Trigonal ZnMn2CrO6 from first principles

The starting structure is a calculated one from the Alexandria database (agm004950764).

Method
VASP relaxed the cell in r2SCAN, with PBE PAW potentials (O, Cr, Mn_pv, Zn), a 520 eV cutoff, Gaussian smearing of 0.1 eV. A copy was also relaxed with PBEsol (VASP) and the machine-learned potential CHGNet 0.3.0.

Computing times, on virtual CPUs of a shared Intel Xeon server
Method | k-points | One run
r2SCAN (VASP) | 8×8×8 | not given
r2SCAN (GPAW) | 8×8×8 | 38 min on 8 CPUs
PBEsol (VASP) | 8×8×8 | not given
HSE06 (VASP) | 5×5×5 | not given
CHGNet 0.3.0 | n/a | under 1 s on 1 CPU
PBEsol+DMFT (w2dynamics) | 8×8×8 | not given
One run is the wall time to compute the 10-atom cell from scratch, at fixed geometry with those k-points, plus any analysis of its bands, orbitals and charges, which differs between methods. DMFT's k-points and times are for primitive cells, which can have fewer atoms, and one run covers its bands and all the iterations of its loop.

The formation energy's elemental references include antiferromagnetic fcc Mn. The density of states is a broadened average over interpolated bands, and can be 20% or more from the value at the Fermi level itself. Bulk ZnMn2CrO6 was computed with one antiparallel order, which can lower its symmetry. At its relaxed geometry under PBEsol, the parallel order ends about 55 meV per magnetic atom higher, and no other order was tried. The k-mesh alone can make changes of about 3% in the density of states, so its trend here is hardly resolved. A review of the runs doubts the density of states from PBEsol (VASP), as the average over energy may be far from the value at the Fermi level itself, and can even change the other way. A review of the runs doubts the band gap and density of states from r2SCAN (VASP) and HSE06 (VASP), as the cell's symmetry or starting geometry may have kept it from a lower structure.

Structure
The crystal is trigonal, R3 (No. 146, hexagonal axes), with a = 4.989 Å, c = 13.556 Å. Its sites are O 9b (0.0186, 0.3838, 0.0420), 9b (0.3484, 0.3190, 0.2043); Cr 3a (0, 0, 0.4725); Mn 3a (0, 0, 0.2744), 3a (0, 0, 0.7830); Zn 3a (0, 0, 0.9929).

Properties
Property | r2SCAN | PBEsol | CHGNet 0.3.0
Formation energy (eV/atom) | −2.062 | −1.756 | n/a
Spin moment per atom (μB) | 0.40 | 0.40 | n/a
Volume per atom (Å³) | 9.74 | 9.54 | 10.45
Density of states at E_F (states/eV per atom) | 0.21 | 0.27 | n/a

It has no band gap in r2SCAN, and the states at the Fermi level are mainly Mn d and O p. Dynamical mean-field theory (PBEsol+DMFT in w2dynamics; U = 5.7 eV and J = 0.7 eV on Cr d; U = 6.8 eV and J = 0.76 eV on Mn d; a static U of 8 eV on O p) describes the paramagnet at 600 K. Such results depend on U and J, and a gap is typically 0.6 eV off. The paramagnet is an insulator, whose states are 71% Cr and Mn d just below the gap and 80% just above. It has a gap of about 0.3 eV and unscreened d moments of up to 3.8 μB. These are doubtful, since the loop parted the Mn sites' d counts by 0.4 electrons, which may be an artefact of its fixed density.

Stability
At 0 K, CHGNet 0.3.0 finds it unstable, with imaginary vibration at the zone centre (down to 134i cm⁻¹).